Computed properties of Fe2Ir (C2/m)

The starting structure is a calculated one from the Alexandria database (agm003197263).

We optimised the atoms and lattice with plane-wave r2SCAN in our DFT code, keeping the symmetry. We then ran the hybrid HSE06 (our DFT code) on the result. For comparison we relaxed it with PBEsol (our DFT code) and the machine-learned potential MACE-MPA-0.

Computing times, on virtual CPUs of a shared AMD EPYC server
Method | k-points | One run
r2SCAN (our DFT code) | 14×14×7 | 2.3 min on 2 CPUs
r2SCAN (VASP) | 14×14×7 | not given
PBEsol (our DFT code) | 14×14×7 | 94 s on 2 CPUs
r2SCAN (our DFT code, second run) | 14×14×7 | 69 s on 2 CPUs
HSE06 (our DFT code) | 13×13×7 | 83 s on 16 CPUs
HISS (our DFT code) | 13×13×7 | 1.8 min on 16 CPUs
MACE-MPA-0 | n/a | under 1 s on 1 CPU
PBEsol+DMFT (w2dynamics) | 12×12×6 | not given
One run is the wall time to compute the 6-atom cell from scratch, at fixed geometry with those k-points, plus any analysis of its bands, orbitals and charges, which differs between methods. DMFT's k-points and times are for primitive cells, which can have fewer atoms, and one run covers its bands and all the iterations of its loop.

r2SCAN tends to overstate a metal's moments. HSE06 tends to make a metal's bands too wide and its moments too large, so a GGA is often nearer to measurement. The density of states is a broadened average over interpolated bands, and can be 20% or more from the value at the Fermi level itself. The spins were started parallel, and another order may lie lower.

{"space_group": "C2/m (No. 12)", "abc_angstrom": [9.362, 2.888, 6.034], "angles": [90, 108.84, 90], "sites": [["Fe", "4i", 0.0043, 0, 0.2383], ["Fe", "4i", 0.6652, 0, 0.077], ["Ir", "4i", 0.3388, 0, 0.4079]]}

Formation energy (eV/atom): r2SCAN gives −0.094, PBEsol gives 0.013, MACE-MPA-0 gives 0.003
Spin moment per atom (μB): r2SCAN gives 2.16, HSE06 gives 2.37, PBEsol gives 1.52
Volume per atom (Å³): r2SCAN gives 12.87, PBEsol gives 12.01, MACE-MPA-0 gives 12.83
Bulk modulus (GPa): PBEsol gives 188, MACE-MPA-0 gives 179
Density of states at E_F (states/eV per atom): r2SCAN gives 0.68, HSE06 gives 0.36, PBEsol gives 1.13
Shear modulus (GPa): PBEsol gives 115, MACE-MPA-0 gives 74
Debye temperature from elasticity (K): PBEsol gives 413, MACE-MPA-0 gives 338
Highest phonon at Γ (cm⁻¹): PBEsol gives 311, MACE-MPA-0 gives 248

It has no band gap in r2SCAN, and the states at the Fermi level are mainly Fe d and Ir d. It has none in HSE06 or HISS either. Dynamical mean-field theory (PBEsol+DMFT in w2dynamics; U = 6.6 eV and J = 0.82 eV on Fe d) describes the paramagnet at 600 K. Such results depend on U and J. The paramagnet is a bad metal, in which d electrons of Fe scatter too strongly to form quasiparticles, so it has no mass enhancement. It has unscreened d moments of up to 2.3 μB.

At 0 K, PBEsol finds no imaginary vibration at the zone centre.